Relaxed structures: AuCd

In AuCd, a fraction x of the Cd atoms was replaced by Zn. Every composition used one cell of 8 atoms with 4 of these sites, and the atoms and the lattice relaxed.

Au2ZnCd (P2/m), relaxed in PBEsol (VASP):
{"group": "P2/m", "cell": {"a": 4.778, "b": 3.039, "c": 4.942, "beta": 108.51}, "sites": [["Au", "1e", 0.5, 0.5, 0], ["Au", "1g", 0.5, 0, 0.5], ["Cd", "1f", 0, 0.5, 0.5], ["Zn", "1a", 0, 0, 0]]}
